Relaxed structures: GeSe2

One point defect at a time was put into GeSe2: Se vacancy; O interstitial. The perfect cell has 27 atoms. Its lattice was held, and the atoms relaxed.

A neutral Se vacancy in GeSe2 (P-3m1), 27-atom cell, relaxed in rev-vdW-DF2 (VASP):
{"group": "R3m", "cell": {"a": 10.873, "c": 18.182}, "sites": [["Ge", "9b", 0.2109, 0.4217, 0.7853], ["Ge", "9b", 0.2198, 0.1099, 0.4405], ["Ge", "9b", 0.2213, 0.4425, 0.445], ["Se", "3a", 0, 0, 0.356], ["Se", "3a", 0, 0, 0.6961], ["Se", "9b", 0.1082, 0.2164, 0.8669], ["Se", "9b", 0.1096, 0.2192, 0.191], ["Se", "9b", 0.1096, 0.2192, 0.5267], ["Se", "18c", 0.0004, 0.3354, 0.3591]]}

A neutral O interstitial in GeSe2 (P-3m1), 27-atom cell, relaxed in rev-vdW-DF2 (VASP):
28
Lattice="0 6.2776 6.0605 -5.4365 3.1388 -6.0605 -5.4365 -3.1388 6.0605" pbc="T T T"
O -5.456 4.002 -4.397
Se -7.23 4.117 -1.673
Se -3.636 4.118 -1.669
Se -5.439 7.325 -1.593
Se -5.435 0.984 -1.549
Se -9.176 0.955 -1.401
Se -1.698 0.962 -1.396
Ge -5.43 3.062 -0.081
Ge -5.44 9.158 0.123
Se -5.438 5.153 1.38
Se -7.279 2.091 1.466
Se -3.586 2.089 1.471
Se -5.435 1.085 4.391
Se -7.245 4.207 4.436
Se -3.629 4.207 4.437
Ge -7.275 0.035 5.904
Ge -3.588 0.027 5.893
Ge -9.044 3.067 5.91
Ge -1.833 3.061 5.909
Ge -5.438 3.15 5.924
Ge -7.261 6.231 6.079
Ge -3.61 6.231 6.081
Se -7.245 2.103 7.459
Se -3.641 2.097 7.46
Se -5.437 5.191 7.546
Se -8.987 4.987 7.572
Se -1.889 4.976 7.572
Se -5.422 -0.508 7.654
